Computed properties of Ta3Nb4C3N4 (P3m1)

The starting structure is that of NbN (P-6m2), with 3/7 of the Nb replaced by Ta and 3/7 of the N replaced by C in one ordered arrangement.

Structure relaxed by r2SCAN in the program VASP. Also run on that structure: the hybrid HSE06 (VASP). Relaxed separately: the machine-learned potential PET-OMat-S.

Computing times, on virtual CPUs of a shared Intel Xeon server
Method | k-points | One run
r2SCAN (VASP) | 11×11×2 | not given
r2SCAN (GPAW) | 11×11×2 | 9.8 min on 8 CPUs
MS-B86bl (VASP) | 11×11×2 | not given
LAK (VASP) | 11×11×2 | not given
HSE06 (VASP) | 10×10×2 | not given
PET-OMat-S | n/a | under 1 s on 1 CPU
One run is the wall time to compute the 14-atom cell from scratch, at fixed geometry with those k-points, plus any analysis of its bands, orbitals and charges, which differs between methods. HSE06 (VASP) takes its exact exchange from every second k-point along each axis.

The formation energy's elemental references include diamond-cubic C. HSE06 tends to make a metal's bands too wide and its moments too large, so a GGA is often nearer to measurement. The density of states is a broadened average over interpolated bands, and can be 20% or more from the value at the Fermi level itself.

The crystal is trigonal (P3m1). Its primitive cell in POSCAR format:
Ta3Nb4C3N4
1.0
2.9921 0 0
-1.4961 2.5913 0
0 0 20.0627
C N Nb Ta
3 4 4 3
Direct
0.3333 0.6667 0.9999
0.3333 0.6667 0.2858
0.3333 0.6667 0.5719
0.3333 0.6667 0.1427
0.3333 0.6667 0.4284
0.3333 0.6667 0.7159
0.3333 0.6667 0.8554
0.6667 0.3333 0.5011
0.6667 0.3333 0.6423
0.6667 0.3333 0.7857
0.6667 0.3333 0.9291
0.6667 0.3333 0.0702
0.6667 0.3333 0.2154
0.6667 0.3333 0.3564

At 0 K, PET-OMat-S finds no imaginary vibration in a supercell of 56 atoms.

Property | Method and value
Formation energy (eV/atom) | r2SCAN gives −0.933, PET-OMat-S gives −0.817
Bulk modulus (GPa) | PET-OMat-S gives 302
Density of states within 0.4 eV of E_F (states/eV per atom) | r2SCAN gives 0.44, HSE06 gives 0.35